Computed properties of La2Pb2InGaO8 (Amm2)

La2Pb2InGaO8 was built from LaPbGaO4 (I4mm; itself made from SrLaAlO4 by substitution) by replacing 50% of the Ga by In in an ordered pattern.

Structure relaxed by PBE in the program Quantum ESPRESSO. Relaxed separately: the machine-learned potential MACE-MPA-0+D3(BJ) and AM05 (VASP).

Computing times, on virtual CPUs of a shared server
Method | k-points | One run
PBE (Quantum ESPRESSO) | 5×5×5 | 5.7 min on 8 CPUs
AM05 (VASP) | 5×5×5 | not given
MACE-MPA-0+D3(BJ) | n/a | under 1 s on 1 CPU
One run is the wall time to compute the 14-atom cell from scratch, at fixed geometry with those k-points, plus any analysis of its bands, orbitals and charges, which differs between methods.

A machine-learned potential finds that this structure, once disturbed, distorts and gains at least 6 meV per atom. Spin-orbit coupling is left out of the properties listed below, though the crystal holds Pb. In PBE, the conduction edge lies off the points of symmetry and was only roughly located, which at times puts the electron mass 10% or more off. In PBE, the valence edge lies off the points of symmetry and was only roughly located, which at times puts the hole mass 10% or more off.

Property | PBE | MACE-MPA-0+D3(BJ) | AM05
Band gap (eV) | 1.67 | n/a | 1.73
Formation energy (eV/atom) | −2.032 | −2.312 | n/a
Volume per atom (Å³) | 15.10 | 14.71 | 14.48
Harmonic-mean electron mass (m_e) | 0.481 | n/a | 0.494
Harmonic-mean hole mass (m_e) | 0.87 | n/a | 0.91

In PBE the gap is direct in this ordered cell; the valence edge is mainly O p and Pb s; the conduction edge is mainly Pb p and O p.

At 0 K, MACE-MPA-0+D3(BJ) finds it unstable, with imaginary vibration at the zone centre (down to 98i cm⁻¹).

data_La2Pb2InGaO8
_symmetry_space_group_name_H-M 'Amm2'
_symmetry_Int_Tables_number 38
_cell_length_a 5.497
_cell_length_b 5.491
_cell_length_c 14.004
_cell_angle_alpha 90
_cell_angle_beta 90
_cell_angle_gamma 90
loop_
_atom_site_label
_atom_site_fract_x
_atom_site_fract_y
_atom_site_fract_z
O1 0.5 0 0.3193
O2 0 0 0.8247
O3 0 0 0.1781
O4 0.5 0 0.6597
O5 0.2601 0.2405 0.4768
In1 0 0 0.0238
Ga1 0.5 0 0.5193
La1 0 0 0.3673
La2 0.5 0 0.8692
Pb1 0.5 0 0.1644
Pb2 0 0 0.6672

In has 5 O at 2.12 to 2.16 Å; Ga has 5 O at 1.96 to 1.97 Å.